Relaxed structures: Cd3Hg3S3Te2Se

In Cd3Hg3S3Te2Se, one Hg atom in 9 was replaced by Al, Ga or Au. All runs used one cell of 36 atoms, in which the atoms and the lattice relaxed.

Al substituting for Hg in Cd3Hg3S3Te2Se (P31m), 1 in 9, relaxed in PBE:
36
Lattice="0.0199 -7.6147 7.1815 -6.597 -3.8088 -7.2011 6.5845 -3.8245 -7.1815" pbc="T T T"
Te -2.198 -6.333 -11.814
Te 2.197 -6.379 -11.7
Se -0.157 -10.259 -11.587
Hg -0.049 -7.683 -10.599
S -0.004 -7.633 -8.004
Cd -2.215 -6.343 -7.391
Cd 0.035 -10.148 -7.314
Cd 2.204 -6.363 -7.35
Te -4.362 -10.164 -4.632
Se 0 -10.168 -4.592
Te -2.204 -6.336 -4.518
Se -0.007 -2.546 -4.519
Te 4.415 -10.026 -4.419
Te 2.331 -6.415 -4.419
Hg -2.106 -11.384 -3.446
Hg 2.08 -11.395 -3.443
Hg -0.022 -7.753 -3.443
Hg -4.457 -7.629 -3.418
Al 4.51 -7.565 -3.437
Hg -2.103 -3.756 -3.381
Hg 2.143 -3.71 -3.43
S 4.444 -7.603 -1.133
S -2.161 -11.416 -0.865
S 2.164 -11.441 -0.837
S -0.02 -7.658 -0.837
S -4.391 -7.615 -0.823
S -2.18 -3.801 -0.803
S 2.154 -3.77 -0.828
Cd 4.408 -10.204 -0.322
Cd 2.173 -6.333 -0.322
Cd -4.379 -10.174 -0.209
Cd -2.187 -6.337 -0.168
Cd 0.004 -10.166 -0.058
Cd -0.03 -2.56 -0.013
Hg 0.08 -7.716 3.751
S 0.034 -7.677 6.353

Ga substituting for Hg in Cd3Hg3S3Te2Se (P31m), 1 in 9, relaxed in PBE:
36
Lattice="0.0145 -7.6413 7.1379 -6.6189 -3.8214 -7.1518 6.6103 -3.8332 -7.1379" pbc="T T T"
Te -2.2 -6.354 -11.721
Te 2.215 -6.397 -11.612
Se -0.131 -10.275 -11.51
Hg -0.037 -7.713 -10.55
S -0.004 -7.66 -7.948
Cd -2.217 -6.362 -7.351
Cd 0.025 -10.185 -7.278
Cd 2.208 -6.379 -7.31
Te -4.379 -10.194 -4.583
Se -0.005 -10.203 -4.55
Te -2.21 -6.35 -4.474
Se -0.009 -2.555 -4.476
Te 4.425 -10.087 -4.377
Te 2.31 -6.424 -4.377
Hg -2.117 -11.422 -3.434
Hg 2.079 -11.434 -3.432
Hg -0.029 -7.782 -3.432
Hg -4.475 -7.641 -3.412
Ga 4.51 -7.596 -3.449
Hg -2.108 -3.767 -3.357
Hg 2.152 -3.72 -3.424
S 4.454 -7.628 -1.082
S -2.17 -11.452 -0.85
S 2.169 -11.472 -0.822
S -0.018 -7.685 -0.822
S -4.413 -7.64 -0.81
S -2.184 -3.811 -0.776
S 2.168 -3.784 -0.816
Cd 4.42 -10.227 -0.326
Cd 2.187 -6.358 -0.326
Cd -4.396 -10.205 -0.213
Cd -2.198 -6.364 -0.173
Cd 0.001 -10.199 -0.061
Cd -0.019 -2.561 -0.019
Hg 0.078 -7.742 3.714
S 0.03 -7.696 6.322

Au substituting for Hg in Cd3Hg3S3Te2Se (P31m), 1 in 9, relaxed in PBE:
36
Lattice="-0.0093 -7.5582 7.2542 -6.5538 -3.7839 -7.2508 6.5502 -3.771 -7.2542" pbc="T T T"
Se -0.11 -10.134 -11.811
Te -2.191 -6.305 -11.824
Te 2.175 -6.283 -11.848
Hg 0.001 -7.7 -10.726
S 0.001 -7.593 -8.129
Cd -2.19 -6.314 -7.481
Cd 2.176 -6.297 -7.433
Cd -0.02 -10.082 -7.287
Te -4.385 -10.079 -4.569
Se -0.002 -10.071 -4.558
Te 4.353 -9.914 -4.551
Te 2.312 -6.378 -4.551
Te -2.183 -6.31 -4.594
Se -0.01 -2.523 -4.577
Hg 2.14 -11.26 -3.466
Hg 0.04 -7.622 -3.466
Hg -4.497 -7.484 -3.472
Hg 2.088 -3.78 -3.484
Hg -2.119 -3.741 -3.451
Hg -2.103 -11.284 -3.439
Au 4.472 -7.489 -3.289
S -2.169 -11.323 -0.857
S 2.15 -11.321 -0.867
S -0.008 -7.583 -0.867
S -4.404 -7.537 -0.874
S -2.16 -3.764 -0.874
S 2.148 -3.766 -0.882
S 4.387 -7.537 -0.841
Cd -4.392 -10.074 -0.227
Cd 4.358 -10.064 -0.195
Cd -2.195 -6.302 -0.179
Cd 2.185 -6.3 -0.195
Cd -0.004 -10.073 -0.058
Cd -0.001 -2.518 -0.035
Hg -0.059 -7.637 3.77
S -0.017 -7.592 6.372
